Trigonal K2MoCl3Br3 from first principles

This crystal was modelled from K2ReCl3Br3 (R3m; itself made from K2ReCl6 by substitution) by replacing Re by Mo.

VASP relaxed the cell in PBE, with PBE PAW potentials (Cl, K_sv, Br, Mo_sv), a 450 eV cutoff, Gaussian smearing of 0.1 eV. A copy was also relaxed with the machine-learned potential MACE-MPA-0.

Computing times, on virtual CPUs of a shared server
Method | k-points | One run
PBE (VASP) | 6×6×6 | 2.9 min on 4 CPUs
MACE-MPA-0 | n/a | under 1 s on 1 CPU
One run is the wall time to compute the 9-atom cell from scratch, at fixed geometry with those k-points, plus any analysis of its bands, orbitals and charges, which differs between methods.

A machine-learned potential finds that this structure, once disturbed, distorts and gains at least 7 meV per atom. The density of states is a broadened average over interpolated bands, and can be 20% or more from the value at the Fermi level itself. PBE often misses the gap of magnetic compounds like this one. The formation energy's elemental references include the Br2 molecule. Bulk K2MoCl3Br3 was computed with parallel spins. At its relaxed geometry under PBE, one antiparallel start ends about 45 meV per magnetic atom higher, and no other order was tried.

Trigonal, R3m (No. 160, hexagonal axes), with a = 7.348 Å, c = 17.805 Å
Cl 9b (0.5124, 0.0249, 0.2537)
K 3a (0, 0, 0.7507), 3a (0, 0, 0.2491)
Br 9b (0.1630, 0.3260, 0.0807)
Mo 3a (0, 0, 0.9970)

At 0 K, MACE-MPA-0 finds it unstable, with imaginary vibration at the zone centre (down to 34i cm⁻¹).

Property | Method and value
Formation energy (eV/atom) | PBE gives −1.307, MACE-MPA-0 gives −1.396
Spin moment per atom (μB) | PBE gives 0.22
Volume per atom (Å³) | PBE gives 30.84, MACE-MPA-0 gives 31.76
Density of states at E_F (states/eV per atom) | PBE gives 0.63

It has no band gap in PBE, and the states at the Fermi level are mainly Mo d.